Computed properties of AsAl3N3Sb (Cm)

AsAl3N3Sb was modelled from InAl3N3P (Cm; itself made from AlN by substitution) by replacing P by Sb, then replacing In by As.

Method
Our DFT code relaxed the cell in r2SCAN, with our DFT code's soft PAW datasets, plane waves to 500 eV, Gaussian smearing of 0.1 eV. A copy was also relaxed with the hybrid HSE06 (our DFT code) and PBEsol (our DFT code).

Computing times, on virtual CPUs of a shared AMD EPYC server
Method | k-points | One run
r2SCAN (our DFT code) | 12×6×12 | 3.5 min on 1 CPU
r2SCAN (VASP) | 12×6×12 | not given
PBEsol (our DFT code) | 12×6×12 | 2.3 min on 1 CPU
r2SCAN+SOC (our DFT code) | 12×6×12 | 2.1 min on 4 CPUs
r2SCAN-L (VASP) | 12×6×12 | not given
HSE06 (our DFT code) | 10×5×10 | 59 s on 8 CPUs
HISS (our DFT code) | 10×5×10 | 62 s on 8 CPUs
One run is the wall time to compute the 8-atom cell from scratch, at fixed geometry with those k-points, plus any analysis of its bands, orbitals and charges, which differs between methods.

An atom moved by 1.5 Å as the cell relaxed, so its bonds may not be those that it was built with. The cell's proportions changed by 34% as it relaxed. A machine-learned potential finds that this structure, once disturbed, distorts and gains at least 14 meV per atom. HSE06 tends to make a metal's bands too wide and its moments too large, so a GGA is often nearer to measurement. The density of states is a broadened average over interpolated bands, and can be 20% or more from the value at the Fermi level itself.

Structure
data_AsAl3N3Sb
_symmetry_space_group_name_H-M 'Cm'
_symmetry_Int_Tables_number 8
_cell_length_a 12.916
_cell_length_b 3.097
_cell_length_c 8.921
_cell_angle_alpha 90
_cell_angle_beta 120.83
_cell_angle_gamma 90
loop_
_atom_site_label
_atom_site_fract_x
_atom_site_fract_y
_atom_site_fract_z
N1 0.9168 0 0.198
N2 0.2738 0 0.846
N3 0.6325 0 0.4953
Al1 0.7966 0 0.9579
Al2 0.5161 0 0.2683
Al3 0.1816 0 0.6127
Sb1 0.6102 0 0.0532
As1 0.8323 0 0.3285

Properties
Formation energy (eV/atom): r2SCAN gives −0.756, HSE06 gives −0.653, PBEsol gives −0.636
Volume per atom (Å³): r2SCAN gives 19.15, HSE06 gives 19.17, PBEsol gives 18.84
Density of states at E_F (states/eV per atom): r2SCAN gives 0.05, HSE06 gives 0.05, PBEsol gives 0.05

It has no band gap in r2SCAN, and the states at the Fermi level are mainly Sb p and As p. It has none in HSE06 or HISS either.

Stability
At 0 K, the machine-learned potential MACE-MPA-0 finds it unstable, with imaginary vibration in a supercell of 64 atoms (down to 144i cm⁻¹).